Crystal record: La4AgAu3 (Pm)

La4AgAu3 was derived from LaAu (Pnma) by replacing 25% of the Au by Ag in an ordered pattern.

We optimised the atoms and lattice with plane-wave r2SCAN in VASP, keeping the symmetry. For comparison we relaxed it with PBEsol (VASP) and the machine-learned potential SevenNet-l3i5.

Computing times, on virtual CPUs of a shared Intel Xeon server
Method | k-points | One run
r2SCAN (VASP) | 5×8×7 | 3.2 min on 12 CPUs
PBEsol (VASP) | 5×8×7 | 3 min on 6 CPUs
rMS-RPBEl (VASP) | 5×8×7 | 7 min on 4 CPUs
SevenNet-l3i5 | n/a | under 1 s on 1 CPU
One run is the wall time to compute the 8-atom cell from scratch, at fixed geometry with those k-points, plus any analysis of its bands, orbitals and charges, which differs between methods.

The density of states is a broadened average over interpolated bands, and can be 20% or more from the value at the Fermi level itself.

The crystal is monoclinic (Pm). Its primitive cell in POSCAR format:
La4AgAu3
1.0
7.6485 0 -0.012
0 4.8922 0
-0.0096 0 5.9435
La Ag Au
4 1 3
Direct
0.1913 0.25 0.1471
0.8091 0.75 0.8621
0.3197 0.75 0.6432
0.6836 0.25 0.3483
0.0355 0.25 0.6446
0.9616 0.75 0.364
0.458 0.75 0.1488
0.5412 0.25 0.842

Property | Method and value
Formation energy (eV/atom) | r2SCAN gives −0.763, PBEsol gives −0.660, SevenNet-l3i5 gives −0.689
Volume per atom (Å³) | r2SCAN gives 27.80, PBEsol gives 26.61, SevenNet-l3i5 gives 28.37
Bulk modulus (GPa) | SevenNet-l3i5 gives 57
Density of states within 0.4 eV of E_F (states/eV per atom) | r2SCAN gives 0.83, PBEsol gives 0.88

It has no band gap in r2SCAN.

At 0 K, SevenNet-l3i5 finds no imaginary vibration in a supercell of 64 atoms.